Relaxed structures: YPt4Ga2Al

In YPt4Ga2Al, one Al atom in 4 was replaced by Si or In. All runs used one cell of 32 atoms, in which the atoms and the lattice relaxed.

Si substituting for Al in YPt4Ga2Al (R-3m), 1 in 4, relaxed in r2SCAN (VASP):
{"group": "R-3m", "cell": {"a": 8.52, "c": 25.75}, "sites": [["Al", "9e", 0, 0.5, 0], ["Ga", "6c", 0, 0, 0.2534], ["Ga", "18h", 0.0027, 0.5014, 0.2485], ["Pt", "6c", 0, 0, 0.094], ["Pt", "6c", 0, 0, 0.3626], ["Pt", "18h", 0.0009, 0.5005, 0.9038], ["Pt", "18h", 0.0058, 0.5029, 0.6361], ["Si", "3a", 0, 0, 0], ["Y", "3b", 0, 0, 0.5], ["Y", "9d", 0, 0.5, 0.5]]}

Si substituting for Al in YPt4Ga2Al (R-3m), 1 in 4, relaxed in PBEsol (VASP):
{"group": "R-3m", "cell": {"a": 8.519, "c": 25.25}, "sites": [["Al", "9d", 0, 0.5, 0.5], ["Ga", "6c", 0, 0, 0.2478], ["Ga", "18h", 0.0026, 0.5013, 0.748], ["Pt", "6c", 0, 0, 0.1363], ["Pt", "6c", 0, 0, 0.4051], ["Pt", "18h", 0.001, 0.5005, 0.4026], ["Pt", "18h", 0.0055, 0.5027, 0.1355], ["Si", "3b", 0, 0, 0.5], ["Y", "3a", 0, 0, 0], ["Y", "9e", 0, 0.5, 0]]}

In substituting for Al in YPt4Ga2Al (R-3m), 1 in 4, relaxed in r2SCAN (VASP):
{"group": "R-3m", "cell": {"a": 8.56, "c": 25.957}, "sites": [["Al", "9e", 0, 0.5, 0], ["Ga", "6c", 0, 0, 0.2482], ["Ga", "18h", 0, 0.5, 0.7497], ["In", "3a", 0, 0, 0], ["Pt", "6c", 0, 0, 0.1013], ["Pt", "6c", 0, 0, 0.3658], ["Pt", "18h", 0.0011, 0.5006, 0.0963], ["Pt", "18h", 0.0131, 0.5065, 0.3654], ["Y", "3b", 0, 0, 0.5], ["Y", "9d", 0, 0.5, 0.5]]}

In substituting for Al in YPt4Ga2Al (R-3m), 1 in 4, relaxed in PBEsol (VASP):
{"group": "R-3m", "cell": {"a": 8.559, "c": 25.42}, "sites": [["Al", "9e", 0, 0.5, 0], ["Ga", "6c", 0, 0, 0.2476], ["Ga", "18h", 0.0002, 0.5001, 0.7504], ["In", "3a", 0, 0, 0], ["Pt", "6c", 0, 0, 0.1026], ["Pt", "6c", 0, 0, 0.3663], ["Pt", "18h", 0.0012, 0.5006, 0.0974], ["Pt", "18h", 0.0122, 0.5061, 0.3663], ["Y", "3b", 0, 0, 0.5], ["Y", "9d", 0, 0.5, 0.5]]}
